MgCd3HgSeTe4 (P1)

MgCd3HgSeTe4 was modelled from Cd4HgSeTe4 (I-4; itself made from CdTe by substitution) by replacing 25% of the Cd by Mg in an ordered pattern.

Method
VASP relaxed the cell in r2SCAN, with PBE PAW potentials (Mg, Se, Cd, Te, Hg), a 450 eV cutoff, Gaussian smearing of 0.02 eV. That geometry also served for the hybrid HSE06 (VASP). A copy was also relaxed with PBEsol (VASP).

Computing times, on virtual CPUs of a shared AMD EPYC server
Method | k-points | One run
r2SCAN (VASP) | 4×4×4 | not given
PBEsol (VASP) | 4×4×4 | not given
GLLB-SC (GPAW) | 4×4×4 | 4.2 min on 2 CPUs
TASK (GPAW) | 4×4×4 | 7.4 min on 4 CPUs
r2SCANh (VASP) | 3×3×3 | not given
HSE06 (VASP) | 3×3×3 | not given
One run is the wall time to compute the 10-atom cell from scratch, at fixed geometry with those k-points, plus any analysis of its bands, orbitals and charges, which differs between methods.

Spin-orbit coupling is left out of the properties listed below, though the crystal holds Hg and Te.

Structure
data_MgCd3HgSeTe4
_symmetry_space_group_name_H-M 'P1'
_symmetry_Int_Tables_number 1
_cell_length_a 6.452
_cell_length_b 7.896
_cell_length_c 7.899
_cell_angle_alpha 80.35
_cell_angle_beta 65.94
_cell_angle_gamma 65.9
loop_
_atom_site_label
_atom_site_fract_x
_atom_site_fract_y
_atom_site_fract_z
Se1 0.9976 0.0014 0.9954
Mg1 0.8614 0.0954 0.7179
Cd1 0.6675 0.9046 0.2885
Cd2 0.0445 0.2885 0.096
Cd3 0.429 0.7122 0.8997
Te1 0.1962 0.1931 0.4017
Te2 0.6007 0.6036 0.1946
Te3 0.4072 0.3924 0.8029
Te4 0.7973 0.8101 0.6035
Hg1 0.2485 0.4986 0.4999

Properties
Method | Band gap (eV) | Formation energy (eV/atom) | Volume per atom (Å³) | Bulk modulus (GPa)
r2SCAN | 1.12 | −0.628 | 33.54 | 42
HSE06 | 1.48 | n/a | n/a | n/a
PBEsol | 0.63 | −0.458 | 32.75 | 42

In r2SCAN the gap is direct; the valence edge is mainly Te p; the conduction edge is mainly Cd s and Te s. TASK in the program GPAW disagrees on the band gap, giving 1.90 eV.

Stability
At 0 K, PBEsol finds no imaginary vibration at the zone centre.